TaInAs (C2)

This crystal was derived from TaGaAs (C2; itself made from TaSi2 by substitution) by replacing Ga by In.

Method
Structure relaxed by PBEsol in the program GPAW. Relaxed separately: the machine-learned potential PET-OMat-S.

Computing times, on virtual CPUs of a shared server
Method | k-points | One run
PBEsol (GPAW) | 8×8×5 | 2.2 min on 8 CPUs
r2SCAN (VASP) | 8×8×5 | not given
PET-OMat-S | n/a | under 1 s on 1 CPU
One run is the wall time to compute the 9-atom cell from scratch, at fixed geometry with those k-points, plus any analysis of its bands, orbitals and charges, which differs between methods.

The density of states is a broadened average over interpolated bands, and can be 20% or more from the value at the Fermi level itself.

Structure
The crystal is monoclinic (C2). Its primitive cell in fractional coordinates:
a, b, c = 5.572, 5.572, 6.883 Å; α, β, γ = 90.02°, 90.02°, 127.76°
In 0.3573 0.1719 0.8483
In 0.8281 0.6427 0.1517
In 0.1437 0.8563 0.5
As 0.1479 0.338 0.1666
As 0.8353 0.1647 0.5
As 0.662 0.8521 0.8334
Ta 0.4523 0.5477 0.5
Ta 0.0461 0.4728 0.8338
Ta 0.5272 0.9538 0.1662

Properties
Property | PBEsol | PET-OMat-S
Formation energy (eV/atom) | −0.037 | 0.061
Volume per atom (Å³) | 18.77 | 19.58
Bulk modulus (GPa) | n/a | 92
Density of states at E_F (states/eV per atom) | 0.47 | n/a

It has no band gap in PBEsol, and the states at the Fermi level are mainly Ta d.

Stability
At 0 K, PET-OMat-S finds no imaginary vibration in a supercell of 72 atoms.